ZnPb3S3Se (Pmmm)

ZnPb3S3Se was derived from MgPb3S3Se (Pmmm; itself made from PbS by substitution) by replacing Mg by Zn.

How was it computed?
r2SCAN: meta-GGA DFT (VASP), gave the structure
PBEsol: plane-wave DFT (VASP), relaxed for itself
PET-MAD-S 1.6: machine-learned potential, relaxed for itself
TASK: meta-GGA DFT (VASP), at the r2SCAN geometry

Computing times, on virtual CPUs of a shared Intel Xeon server
Method | k-points | One run
r2SCAN (VASP) | 9×7×5 | 3.2 min on 4 CPUs
PBEsol (VASP) | 9×7×5 | 2.9 min on 1 CPU
TASK (VASP) | 9×7×5 | 8.1 min on 2 CPUs
HSE06 (VASP) | 8×6×6 | 37 min on 16 CPUs
PET-MAD-S 1.6 | n/a | under 1 s on 1 CPU
One run is the wall time to compute the 8-atom cell from scratch, at fixed geometry with those k-points, plus any analysis of its bands, orbitals and charges, which differs between methods. HSE06 (VASP) takes its exact exchange from every second k-point along each axis.

A machine-learned potential finds that this structure, once disturbed, distorts and gains at least 72 meV per atom. Spin-orbit coupling is left out of the properties listed below, though the crystal holds Pb. The formation energy's elemental references include the S8 molecule. TASK is a meta-GGA for band gaps, whose exchange depends strongly on the kinetic energy density, with LDA correlation. The density of states is a broadened average over interpolated bands, and can be 20% or more from the value at the Fermi level itself.

Where are the atoms?
The crystal is orthorhombic (Pmmm). Its primitive cell in POSCAR format:
ZnPb3S3Se
1.0
0 4.0127 0
5.9203 0 0
0 0 -8.4039
Zn S Se Pb
1 3 1 3
Direct
0.5 0.5 0.5
0 0.5 0.2949
0.5 0 0.5
0 0.5 0.7051
0.5 0 0
0 0 0.7325
0.5 0.5 0
0 0 0.2675

What does the calculation predict?
Method | Band gap (eV) | Formation energy (eV/atom) | Volume per atom (Å³) | Density of states at E_F (states/eV per atom)
r2SCAN | 0.00 | −0.558 | 24.96 | 0.02
PBEsol | 0.00 | −0.438 | 24.11 | 0.05
PET-MAD-S 1.6 | n/a | −0.587 | 25.00 | n/a
TASK | 0.24 | n/a | n/a | n/a

It has no band gap in r2SCAN. It has none in HSE06 either.

What is known of its stability?
At 0 K, PET-MAD-S 1.6 finds it unstable against strain.